Relaxed structures: Cd2SeTe

In Cd2SeTe, one Se atom in 8 was replaced by S, As or Sb. All runs used one cell of 32 atoms, in which the atoms and the lattice relaxed.

Cd2SeTe (Pmc21), relaxed in r2SCAN:
{"group": "Pmc2_1", "cell": {"a": 4.491, "b": 7.755, "c": 7.337}, "sites": [["Cd", "2a", 0, 0.3464, 0.9872], ["Cd", "2b", 0.5, 0.1786, 0.5127], ["Se", "2a", 0, 0.3356, 0.624], ["Te", "2b", 0.5, 0.1705, 0.1262]]}

S substituting for Se in Cd2SeTe (Pmc21), 1 in 8, relaxed in r2SCAN:
32
Lattice="0 7.7353 7.3193 0 -7.7338 7.3177 8.9601 0.0007 7.3185" pbc="T T T"
S 0 2.601 2.751
Cd 2.168 1.425 3.53
Cd 0 -2.688 3.775
Se 0 -2.611 6.438
Se 4.48 -2.592 6.406
Te 2.231 1.327 6.368
Se 0 5.122 6.381
Cd 2.241 -1.37 7.22
Cd 6.729 -1.391 7.217
Cd 0 2.677 7.429
Cd 4.47 2.679 7.411
Cd 0 -5.056 7.501
Se 4.468 -5.143 10.074
Te 2.232 -1.33 10.054
Te 6.739 -1.298 10.052
Se 0 2.588 10.084
Se 4.492 2.592 10.074
Te 2.221 6.437 10.053
Cd 6.792 1.426 10.849
Cd 2.246 1.375 10.905
Cd 0 -2.753 11.032
Cd 4.494 -2.669 11.06
Cd 4.467 5.066 11.061
Te 6.732 -6.408 13.739
Se 4.48 -2.592 13.724
Te 2.228 1.326 13.739
Te 6.73 1.328 13.687
Cd 2.231 -1.39 14.536
Cd 6.719 -1.37 14.539
Cd 4.49 2.679 14.73
Te 6.729 -1.329 17.372
Cd 6.714 1.375 18.224

S substituting for Se in Cd2SeTe (Pmc21), 1 in 8, relaxed in PBEsol:
32
Lattice="0 7.6636 7.2498 0 -7.6619 7.248 8.8693 0.0009 7.2489" pbc="T T T"
S 0 2.579 2.724
Cd 2.144 1.415 3.498
Cd 0 -2.659 3.738
Se 4.434 -2.571 6.343
Te 2.208 1.311 6.307
Se 0 5.071 6.318
Se 0 -2.59 6.377
Cd 2.219 -1.358 7.154
Cd 6.661 -1.38 7.151
Cd 4.424 2.65 7.339
Cd 0 -5.014 7.43
Cd 0 2.648 7.357
Se 4.422 -5.093 9.978
Te 2.209 -1.312 9.958
Te 6.672 -1.28 9.956
Se 0 2.567 9.989
Se 4.447 2.57 9.978
Te 2.197 6.383 9.957
Cd 6.726 1.416 10.747
Cd 2.223 1.364 10.805
Cd 0 -2.726 10.922
Cd 4.448 -2.64 10.952
Cd 4.421 5.023 10.953
Te 6.664 -6.353 13.609
Se 4.435 -2.57 13.592
Te 2.205 1.309 13.61
Te 6.662 1.311 13.556
Cd 2.208 -1.379 14.4
Cd 6.651 -1.358 14.403
Cd 4.445 2.651 14.587
Te 6.661 -1.311 17.207
Cd 6.646 1.365 18.054

S substituting for Se in Cd2SeTe (Pmc21), 1 in 8, relaxed in HSE06:
32
Lattice="0 7.7521 7.3254 0 -7.7507 7.3238 8.9658 0.0007 7.3246" pbc="T T T"
S 0 2.61 2.753
Cd 2.169 1.429 3.537
Cd 0 -2.69 3.773
Se 0 -2.619 6.442
Se 4.483 -2.601 6.411
Te 2.232 1.325 6.377
Se 0 5.13 6.387
Cd 2.243 -1.375 7.229
Cd 6.733 -1.395 7.226
Cd 0 2.68 7.431
Cd 4.474 2.682 7.413
Cd 0 -5.071 7.503
Se 4.47 -5.151 10.081
Te 2.233 -1.327 10.064
Te 6.743 -1.296 10.062
Se 0 2.597 10.092
Se 4.496 2.601 10.082
Te 2.223 6.455 10.063
Cd 2.247 1.379 10.916
Cd 6.797 1.429 10.862
Cd 0 -2.756 11.038
Cd 4.495 -2.672 11.066
Cd 4.47 5.079 11.067
Se 4.483 -2.6 13.735
Te 6.734 1.326 13.701
Te 6.736 -6.428 13.751
Te 2.229 1.324 13.752
Cd 2.233 -1.394 14.551
Cd 6.723 -1.375 14.553
Cd 4.492 2.682 14.738
Te 6.733 -1.327 17.389
Cd 6.718 1.38 18.24

As substituting for Se in Cd2SeTe (Pmc21), 1 in 8, spin-polarized, relaxed in r2SCAN:
32
Lattice="0 7.74 7.349 0 -7.7368 7.3457 8.9696 0.0016 7.3473" pbc="T T T"
As 0 2.604 2.756
Cd 2.178 1.446 3.564
Cd 0 -2.661 3.728
Se 0 -2.61 6.396
Se 4.481 -2.602 6.436
Te 2.255 1.31 6.422
Se 0 5.162 6.47
Cd 2.223 -1.396 7.256
Cd 6.712 -1.368 7.27
Cd 0 2.674 7.424
Cd 4.498 2.669 7.449
Cd 0 -5.048 7.518
Se 4.49 -5.15 10.111
Te 2.221 -1.326 10.095
Te 6.704 -1.297 10.105
Se 0 2.604 10.093
Se 4.479 2.588 10.113
Te 2.266 6.441 10.106
Cd 2.237 1.384 10.916
Cd 6.792 1.448 10.911
Cd 4.469 -2.686 11.114
Cd 4.5 5.052 11.116
Cd 0 -2.763 11.152
Te 6.741 -6.413 13.742
Te 2.229 1.325 13.744
Se 4.488 -2.6 13.784
Te 6.714 1.311 13.769
Cd 2.257 -1.366 14.617
Cd 6.746 -1.395 14.603
Cd 4.471 2.671 14.796
Te 6.749 -1.324 17.443
Cd 6.733 1.385 18.263

As substituting for Se in Cd2SeTe (Pmc21), 1 in 8, spin-polarized, relaxed in PBEsol:
32
Lattice="0 7.6689 7.2748 0 -7.6704 7.2765 8.8701 -0.0008 7.2756" pbc="T T T"
As 0 2.588 2.728
Cd 2.148 1.422 3.537
Cd 0 -2.632 3.685
Se 0 -2.592 6.33
Se 4.432 -2.584 6.375
Te 2.233 1.29 6.36
Se 0 5.111 6.402
Cd 2.198 -1.387 7.189
Cd 6.639 -1.358 7.202
Cd 0 2.646 7.347
Cd 0 -5.003 7.443
Cd 4.452 2.64 7.376
Se 4.431 -5.108 10.015
Te 2.196 -1.307 9.997
Te 6.624 -1.287 10.007
Se 0 2.582 9.991
Se 4.439 2.562 10.014
Te 2.246 6.383 10.006
Cd 2.216 1.373 10.808
Cd 6.722 1.422 10.813
Cd 0 -2.73 11.037
Cd 4.415 -2.666 11.006
Cd 4.455 5.003 11.005
Te 6.67 -6.365 13.609
Te 2.2 1.304 13.608
Te 6.637 1.289 13.636
Se 4.438 -2.585 13.651
Cd 2.231 -1.359 14.478
Cd 6.672 -1.388 14.464
Cd 4.418 2.639 14.651
Te 6.674 -1.308 17.273
Cd 6.654 1.372 18.084

Sb substituting for Se in Cd2SeTe (Pmc21), 1 in 8, spin-polarized, relaxed in r2SCAN:
32
Lattice="0 7.7111 7.4236 0 -7.6911 7.4026 9.052 0.01 7.4131" pbc="T T T"
Sb 0 2.584 2.741
Cd 0 -2.624 3.727
Cd 2.377 1.471 3.683
Se 0 -2.583 6.399
Se 4.519 -2.579 6.49
Te 2.287 1.306 6.525
Se 0 5.175 6.648
Cd 2.234 -1.418 7.304
Cd 0 -5.074 7.382
Cd 6.736 -1.339 7.368
Cd 0 2.641 7.498
Cd 4.558 2.656 7.515
Se 4.608 -5.091 10.171
Te 2.238 -1.376 10.165
Te 6.763 -1.247 10.202
Se 0 2.599 10.174
Se 4.444 2.61 10.182
Te 2.289 6.455 10.213
Cd 2.23 1.351 10.968
Cd 6.675 1.481 11.097
Cd 4.537 -2.644 11.231
Cd 4.515 5.057 11.241
Cd 0 -2.571 11.433
Te 6.764 -6.385 13.788
Te 2.288 1.316 13.798
Se 4.533 -2.569 13.903
Te 6.765 1.316 13.939
Cd 6.818 -1.408 14.717
Cd 2.316 -1.329 14.781
Cd 4.494 2.666 14.928
Te 6.814 -1.366 17.578
Cd 6.822 1.361 18.381

Sb substituting for Se in Cd2SeTe (Pmc21), 1 in 8, spin-polarized, relaxed in PBEsol:
32
Lattice="0 7.6633 7.3473 0 -7.6525 7.3358 8.9176 0.0054 7.3415" pbc="T T T"
Sb 0 2.587 2.727
Cd 0 -2.614 3.684
Cd 2.296 1.399 3.651
Se 0 -2.563 6.331
Se 4.453 -2.571 6.43
Te 2.257 1.29 6.465
Se 0 5.147 6.554
Cd 2.201 -1.405 7.249
Cd 0 -5.017 7.342
Cd 6.644 -1.327 7.289
Cd 0 2.643 7.414
Cd 4.494 2.644 7.448
Se 4.493 -5.078 10.085
Te 2.209 -1.333 10.071
Te 6.645 -1.275 10.097
Se 0 2.584 10.068
Se 4.424 2.58 10.091
Te 2.272 6.383 10.103
Cd 2.213 1.358 10.866
Cd 6.622 1.404 10.993
Cd 4.441 -2.652 11.124
Cd 4.477 5.006 11.13
Cd 0 -2.597 11.274
Te 6.674 -6.352 13.663
Te 2.244 1.306 13.669
Se 4.464 -2.566 13.771
Te 6.661 1.295 13.807
Cd 6.717 -1.4 14.591
Cd 2.273 -1.322 14.631
Cd 4.423 2.649 14.789
Te 6.708 -1.327 17.413
Cd 6.704 1.363 18.207

Sb substituting for Se in Cd2SeTe (Pmc21), 1 in 8, spin-polarized, relaxed in HSE06:
32
Lattice="0 7.7316 7.432 0 -7.7071 7.4064 9.0648 0.0122 7.4192" pbc="T T T"
Sb 0 2.581 2.737
Cd 0 -2.63 3.733
Cd 2.393 1.472 3.687
Se 0 -2.588 6.41
Se 4.525 -2.583 6.494
Te 2.287 1.309 6.53
Se 0 5.184 6.653
Cd 2.238 -1.417 7.311
Cd 0 -5.09 7.372
Cd 6.746 -1.341 7.376
Cd 0 2.647 7.505
Cd 4.557 2.665 7.517
Se 4.618 -5.097 10.177
Te 2.245 -1.373 10.175
Te 6.777 -1.244 10.212
Se 0 2.607 10.186
Se 4.447 2.623 10.19
Te 2.288 6.475 10.225
Cd 2.235 1.357 10.984
Cd 6.672 1.484 11.106
Cd 4.548 -2.644 11.235
Cd 4.517 5.075 11.248
Cd 0 -2.549 11.441
Te 6.769 -6.4 13.804
Te 2.296 1.319 13.817
Se 4.54 -2.57 13.913
Te 6.777 1.321 13.949
Cd 6.827 -1.405 14.73
Cd 2.318 -1.329 14.795
Cd 4.508 2.677 14.936
Te 6.82 -1.361 17.595
Cd 6.83 1.369 18.403
